NaSmNi4Si2 (P-6m2)

NaSmNi4Si2 was modelled from NaLaNi4Si2 (P-6m2; itself made from CaNi2Si by substitution) by replacing La by Sm.

Method
The geometry is from PBEsol (VASP, 500 eV cutoff) under symmetry constraints. Values from the machine-learned potential PET-OMat-S follow a separate relaxation.

Computing times, on virtual CPUs of a shared Intel Xeon server
Method | k-points | One run
PBEsol (VASP) | 11×11×4 | 16 min on 4 CPUs
PET-OMat-S | n/a | under 1 s on 1 CPU
One run is the wall time to compute the 8-atom cell from scratch, at fixed geometry with those k-points, plus any analysis of its bands, orbitals and charges, which differs between methods.

PBEsol: Without U the 4f levels lie too near the Fermi level. The density of states is a broadened average over interpolated bands, and can be 20% or more from the value at the Fermi level itself. The spins were started parallel, and another order may lie lower.

Properties
Formation energy (eV/atom): PBEsol gives −0.398, PET-OMat-S gives −0.425
Spin moment per atom (μB): PBEsol gives 0.72
Volume per atom (Å³): PBEsol gives 16.64, PET-OMat-S gives 16.94
Bulk modulus (GPa): PET-OMat-S gives 73
Density of states at E_F (states/eV per atom): PBEsol gives 1.78

It has no band gap in PBEsol, and the states at the Fermi level are mainly Sm f and Ni d.

Stability
At 0 K, PET-OMat-S finds no imaginary vibration in a supercell of 32 atoms.

Structure
Hexagonal, P-6m2 (No. 187), with a = 3.944 Å, c = 9.887 Å
Na 1f (2/3, 1/3, 1/2)
Si 2g (0, 0, 0.244)
Ni 2i (2/3, 1/3, 0.208), 2h (1/3, 2/3, 0.285)
Sm 1c (1/3, 2/3, 0)